Relaxed structures: K3PtH5

In K3PtH5, one Pt atom in 4 was replaced by Li, Fe or Au. All runs used one cell of 36 atoms, in which the atoms and the lattice relaxed.

K3PtH5 (P4/mbm), relaxed in r2SCAN (VASP):
{"group": "P4/mbm", "cell": {"a": 7.348, "c": 5.718}, "sites": [["H", "2b", 0, 0, 0.5], ["H", "8k", 0.1133, 0.3867, 0.2013], ["K", "2a", 0, 0, 0], ["K", "4h", 0.1834, 0.6834, 0.5], ["Pt", "2d", 0, 0.5, 0]]}

K3PtH5 (P4/mbm), relaxed in PBEsol (VASP):
{"group": "P4/mbm", "cell": {"a": 7.309, "c": 5.669}, "sites": [["H", "2b", 0, 0, 0.5], ["H", "8k", 0.1142, 0.3858, 0.203], ["K", "2a", 0, 0, 0], ["K", "4h", 0.1831, 0.6831, 0.5], ["Pt", "2d", 0, 0.5, 0]]}

Li substituting for Pt in K3PtH5 (P4/mbm), 1 in 4, spin-polarized, relaxed in r2SCAN (VASP):
{"group": "Immm", "cell": {"a": 10.225, "b": 10.529, "c": 11.64}, "sites": [["H", "8k", 0.25, 0.25, 0.25], ["H", "8l", 0, 0.1123, 0.0986], ["H", "8l", 0, 0.1192, 0.3928], ["H", "8m", 0.1147, 0.5, 0.4006], ["H", "8m", 0.1155, 0.5, 0.0988], ["K", "8l", 0, 0.3185, 0.2476], ["K", "8m", 0.1812, 0, 0.2482], ["K", "8n", 0.2473, 0.262, 0.5], ["Li", "2c", 0, 0, 0.5], ["Pt", "2a", 0, 0, 0], ["Pt", "2b", 0, 0.5, 0.5], ["Pt", "2d", 0, 0.5, 0]]}

Li substituting for Pt in K3PtH5 (P4/mbm), 1 in 4, spin-polarized, relaxed in PBEsol (VASP):
{"group": "Immm", "cell": {"a": 10.151, "b": 10.472, "c": 11.541}, "sites": [["H", "8k", 0.25, 0.25, 0.25], ["H", "8l", 0, 0.1132, 0.0995], ["H", "8l", 0, 0.1204, 0.3919], ["H", "8m", 0.1157, 0.5, 0.3997], ["H", "8m", 0.1166, 0.5, 0.0996], ["K", "8l", 0, 0.3187, 0.2469], ["K", "8m", 0.1805, 0, 0.2485], ["K", "8n", 0.2458, 0.2624, 0.5], ["Li", "2c", 0, 0, 0.5], ["Pt", "2a", 0, 0, 0], ["Pt", "2b", 0, 0.5, 0.5], ["Pt", "2d", 0, 0.5, 0]]}

Au substituting for Pt in K3PtH5 (P4/mbm), 1 in 4, spin-polarized, relaxed in r2SCAN (VASP):
{"group": "Immm", "cell": {"a": 10.423, "b": 10.752, "c": 11.34}, "sites": [["Au", "2c", 0, 0, 0.5], ["H", "8k", 0.25, 0.25, 0.25], ["H", "8l", 0, 0.3902, 0.1013], ["H", "8l", 0, 0.3908, 0.398], ["H", "8m", 0.1111, 0, 0.3995], ["H", "8m", 0.1126, 0, 0.102], ["K", "8l", 0, 0.1887, 0.2454], ["K", "8m", 0.1837, 0.5, 0.246], ["K", "8n", 0.2445, 0.2651, 0.5], ["Pt", "2a", 0, 0, 0], ["Pt", "2b", 0, 0.5, 0.5], ["Pt", "2d", 0, 0.5, 0]]}

Au substituting for Pt in K3PtH5 (P4/mbm), 1 in 4, spin-polarized, relaxed in PBEsol (VASP):
{"group": "Immm", "cell": {"a": 10.375, "b": 10.692, "c": 11.245}, "sites": [["Au", "2c", 0, 0, 0.5], ["H", "8k", 0.25, 0.25, 0.25], ["H", "8l", 0, 0.3893, 0.1021], ["H", "8l", 0, 0.3896, 0.3973], ["H", "8m", 0.112, 0, 0.3984], ["H", "8m", 0.1134, 0, 0.1029], ["K", "8l", 0, 0.1883, 0.2446], ["K", "8m", 0.1833, 0.5, 0.2456], ["K", "8n", 0.2448, 0.2661, 0.5], ["Pt", "2a", 0, 0, 0], ["Pt", "2b", 0, 0.5, 0.5], ["Pt", "2d", 0, 0.5, 0]]}
